Relaxed structures: SiC

One point defect at a time was put into SiC: C vacancy; C-on-Si antisite; H interstitial. The perfect cell has 54 atoms. Its lattice was held, and the atoms relaxed.

A neutral C-on-Si antisite in SiC (F-43m), 54-atom cell, relaxed in PBE (GPAW):
{"group": "F-43m", "cell": {"a": 13.159}, "sites": [["C", "4a", 0, 0, 0], ["C", "4d", 0.25, 0.25, 0.75], ["C", "16e", 0.1667, 0.1667, 0.3333], ["C", "16e", 0.1755, 0.1755, 0.6755], ["C", "24f", 0, 0, 0.3333], ["C", "48h", 0.0002, 0.1666, 0.1666], ["Si", "16e", 0.0833, 0.0833, 0.0833], ["Si", "16e", 0.0833, 0.0833, 0.4167], ["Si", "24g", 0.0834, 0.25, 0.25], ["Si", "48h", 0.0853, 0.0853, 0.751]]}
